Crystal record: V2MoCu (P4/mmm)

V2MoCu was derived from V2MoRu (P4/mmm) by replacing Ru by Cu.

How was it computed?
We optimised the atoms and lattice with plane-wave r2SCAN in our DFT code, keeping the symmetry. For comparison we relaxed it with the hybrid HSE06 (our DFT code), PBEsol (our DFT code) and the machine-learned potential MACE-MPA-0.

Computing times, on virtual CPUs of a shared AMD EPYC server
Method | k-points | One run
r2SCAN (our DFT code) | 9×9×12 | 31 s on 1 CPU
r2SCAN (VASP) | 9×9×12 | not given
PBEsol (our DFT code) | 9×9×12 | 23 s on 1 CPU
MS-B86bl (VASP) | 9×9×12 | not given
r2SCAN+SOC (our DFT code) | 9×9×12 | 74 s on 2 CPUs
HSE12s (our DFT code) | 7×7×10 | 47 s on 2 CPUs
HSE06 (our DFT code) | 7×7×10 | 34 s on 2 CPUs
MACE-MPA-0 | n/a | under 1 s on 1 CPU
One run is the wall time to compute the 4-atom cell from scratch, at fixed geometry with those k-points, plus any analysis of its bands, orbitals and charges, which differs between methods.

The Fermi velocity is from interpolated bands, which at times puts it 10 to 20% too low. HSE06 tends to make a metal's bands too wide and its moments too large, so a GGA is often nearer to measurement. The density of states is a broadened average over interpolated bands, and can be 20% or more from the value at the Fermi level itself.

Where are the atoms?
The crystal is tetragonal, P4/mmm (No. 123), with a = 4.095 Å, c = 3.199 Å. Its sites are V 2e (0, 1/2, 1/2); Mo 1a (0, 0, 0); Cu 1c (1/2, 1/2, 0).

What does the calculation predict?
Property | r2SCAN | HSE06 | PBEsol | MACE-MPA-0
Formation energy (eV/atom) | 0.054 | 0.097 | 0.056 | 0.057
Volume per atom (Å³) | 13.41 | 13.39 | 13.15 | 13.45
Bulk modulus (GPa) | n/a | n/a | 214 | 183
Density of states at E_F (states/eV per atom) | 1.00 | 0.60 | 1.02 | n/a
Shear modulus (GPa) | n/a | n/a | 83 | 69
Debye temperature from elasticity (K) | n/a | n/a | 449 | 411
Highest phonon at Γ (cm⁻¹) | n/a | 299 | 293 | 240
Mean Fermi velocity (10⁵ m/s) | 2.8 | 3.6 | 2.9 | n/a

It has no band gap in r2SCAN, and the states at the Fermi level are mainly V d. It has none in HSE12s or HSE06 either.

What is known of its stability?
At 0 K, PBEsol finds no imaginary vibration at the zone centre, though MACE-MPA-0 finds it unstable, with imaginary vibration in a supercell of 64 atoms (down to 30i cm⁻¹). In r2SCAN it is unstable against its elements.